Relaxed structures: Fe3Si

In Fe3Si, one Si atom in 8 was replaced by V, Ru or Ir. All runs used one cell of 32 atoms, in which the atoms and the lattice relaxed.

V substituting for Si in Fe3Si (Fm-3m), 1 in 8, spin-polarized, relaxed in r2SCAN (doubtful):
{"group": "Fm-3m", "cell": {"a": 11.28}, "sites": [["Fe", "8c", 0.25, 0.25, 0.25], ["Fe", "24e", 0, 0, 0.248], ["Fe", "32f", 0.1251, 0.1251, 0.1251], ["Fe", "32f", 0.1252, 0.1252, 0.3748], ["Si", "4a", 0, 0, 0], ["Si", "24d", 0, 0.25, 0.25], ["V", "4b", 0, 0, 0.5]]}

V substituting for Si in Fe3Si (Fm-3m), 1 in 8, spin-polarized, relaxed in PBEsol (doubtful):
{"group": "Fm-3m", "cell": {"a": 11.078}, "sites": [["Fe", "8c", 0.25, 0.25, 0.25], ["Fe", "24e", 0, 0, 0.2494], ["Fe", "32f", 0.125, 0.125, 0.125], ["Fe", "32f", 0.1251, 0.1251, 0.3749], ["Si", "4a", 0, 0, 0], ["Si", "24d", 0, 0.25, 0.25], ["V", "4b", 0, 0, 0.5]]}

V substituting for Si in Fe3Si (Fm-3m), 1 in 8, spin-polarized, relaxed in r2SCAN+rVV10 (doubtful):
{"group": "Fm-3m", "cell": {"a": 11.247}, "sites": [["Fe", "8c", 0.25, 0.25, 0.25], ["Fe", "24e", 0, 0, 0.248], ["Fe", "32f", 0.1251, 0.1251, 0.1251], ["Fe", "32f", 0.1252, 0.1252, 0.3748], ["Si", "4a", 0, 0, 0], ["Si", "24d", 0, 0.25, 0.25], ["V", "4b", 0, 0, 0.5]]}

Ru substituting for Si in Fe3Si (Fm-3m), 1 in 8, spin-polarized, relaxed in r2SCAN:
{"group": "Fm-3m", "cell": {"a": 11.316}, "sites": [["Fe", "8c", 0.25, 0.25, 0.25], ["Fe", "24e", 0, 0, 0.2488], ["Fe", "32f", 0.1248, 0.1248, 0.1248], ["Fe", "32f", 0.1265, 0.1265, 0.3735], ["Ru", "4b", 0, 0, 0.5], ["Si", "4a", 0, 0, 0], ["Si", "24d", 0, 0.25, 0.25]]}

Ru substituting for Si in Fe3Si (Fm-3m), 1 in 8, spin-polarized, relaxed in PBEsol:
{"group": "Fm-3m", "cell": {"a": 11.114}, "sites": [["Fe", "8c", 0.25, 0.25, 0.25], ["Fe", "24e", 0, 0, 0.2498], ["Fe", "32f", 0.1248, 0.1248, 0.1248], ["Fe", "32f", 0.1269, 0.1269, 0.3731], ["Ru", "4b", 0, 0, 0.5], ["Si", "4a", 0, 0, 0], ["Si", "24d", 0, 0.25, 0.25]]}

Ru substituting for Si in Fe3Si (Fm-3m), 1 in 8, spin-polarized, relaxed in r2SCAN+rVV10:
{"group": "Fm-3m", "cell": {"a": 11.279}, "sites": [["Fe", "8c", 0.25, 0.25, 0.25], ["Fe", "24e", 0, 0, 0.2488], ["Fe", "32f", 0.1248, 0.1248, 0.1248], ["Fe", "32f", 0.1265, 0.1265, 0.3735], ["Ru", "4b", 0, 0, 0.5], ["Si", "4a", 0, 0, 0], ["Si", "24d", 0, 0.25, 0.25]]}

Ir substituting for Si in Fe3Si (Fm-3m), 1 in 8, spin-polarized, relaxed in r2SCAN:
{"group": "Fm-3m", "cell": {"a": 11.324}, "sites": [["Fe", "8c", 0.25, 0.25, 0.25], ["Fe", "24e", 0, 0, 0.2488], ["Fe", "32f", 0.1249, 0.1249, 0.1249], ["Fe", "32f", 0.1271, 0.1271, 0.3729], ["Ir", "4b", 0, 0, 0.5], ["Si", "4a", 0, 0, 0], ["Si", "24d", 0, 0.25, 0.25]]}

Ir substituting for Si in Fe3Si (Fm-3m), 1 in 8, spin-polarized, relaxed in PBEsol:
{"group": "Fm-3m", "cell": {"a": 11.131}, "sites": [["Fe", "8c", 0.25, 0.25, 0.25], ["Fe", "24e", 0, 0, 0.2498], ["Fe", "32f", 0.1248, 0.1248, 0.1248], ["Fe", "32f", 0.1278, 0.1278, 0.3722], ["Ir", "4b", 0, 0, 0.5], ["Si", "4a", 0, 0, 0], ["Si", "24d", 0, 0.25, 0.25]]}

Ir substituting for Si in Fe3Si (Fm-3m), 1 in 8, spin-polarized, relaxed in r2SCAN+rVV10:
{"group": "Fm-3m", "cell": {"a": 11.289}, "sites": [["Fe", "8c", 0.25, 0.25, 0.25], ["Fe", "24e", 0, 0, 0.2488], ["Fe", "32f", 0.1249, 0.1249, 0.1249], ["Fe", "32f", 0.1272, 0.1272, 0.3728], ["Ir", "4b", 0, 0, 0.5], ["Si", "4a", 0, 0, 0], ["Si", "24d", 0, 0.25, 0.25]]}
